AgCu6Si (P-6m2)

This crystal was built from AuCu6Si (P-6m2) by replacing Au by Ag.

We optimised the atoms and lattice with plane-wave r2SCAN in our DFT code, keeping the symmetry. For comparison we relaxed it with PBEsol (our DFT code), the machine-learned potential PET-MAD-S 1.6 and AM05 (VASP).

Computing times, on virtual CPUs of a shared AMD EPYC server
Method | k-points | One run
r2SCAN (our DFT code) | 8×8×9 | 73 s on 1 CPU
PBEsol (our DFT code) | 8×8×9 | 40 s on 1 CPU
AM05 (VASP) | 8×8×9 | not given
TM (VASP) | 8×8×9 | not given
r2SCAN+rVV10 (VASP) | 8×8×9 | not given
HSE06 (our DFT code) | 7×7×7 | 2.5 min on 6 CPUs
PET-MAD-S 1.6 | n/a | under 1 s on 1 CPU
One run is the wall time to compute the 8-atom cell from scratch, at fixed geometry with those k-points, plus any analysis of its bands, orbitals and charges, which differs between methods.

The resistivity is only the part that phonons cause in a perfect, ordered crystal, by the Boltzmann equation with harmonic phonons and no thermal expansion. In tests, half of 74 compounds measured 1.1 to 2 times r2SCAN's value, or 1.2 to 2.1 times PBEsol's, in part from their defects. A quarter measured more, carbides often several times as much, and a few about a third less than was computed. The mean over directions is the inverse of the mean conductivity, and is near a polycrystal's value. The density of states is a broadened average over interpolated bands, and can be 20% or more from the value at the Fermi level itself.

Hexagonal, P-6m2 (No. 187), with a = 5.180 Å, c = 4.227 Å
Si 1b (0, 0, 1/2)
Cu 3j (0.1648, 0.3296, 0), 3k (0.0117, 0.5058, 1/2)
Ag 1e (2/3, 1/3, 0)

At 0 K, r2SCAN finds no imaginary vibration in a supercell of 96 atoms. In r2SCAN it is unstable against its elements.

Property | r2SCAN | PBEsol | PET-MAD-S 1.6 | AM05
Formation energy (eV/atom) | 0.024 | −0.013 | 0.027 | −0.027
Volume per atom (Å³) | 12.28 | 12.13 | 12.32 | 12.10
Resistivity from phonons at 300 K (mean over directions), in μΩ cm | 7.77 | 7.52 | n/a | n/a
Bulk modulus (GPa) | n/a | 161 | 134 | n/a
Density of states at E_F (states/eV per atom) | 0.27 | 0.30 | n/a | 0.30
Shear modulus (GPa) | n/a | 50 | 48 | n/a
Debye temperature from elasticity (K) | n/a | 346 | 340 | n/a
Highest phonon at Γ (cm⁻¹) | n/a | 260 | 253 | n/a

It has no band gap in r2SCAN. It has none in HSE06 either.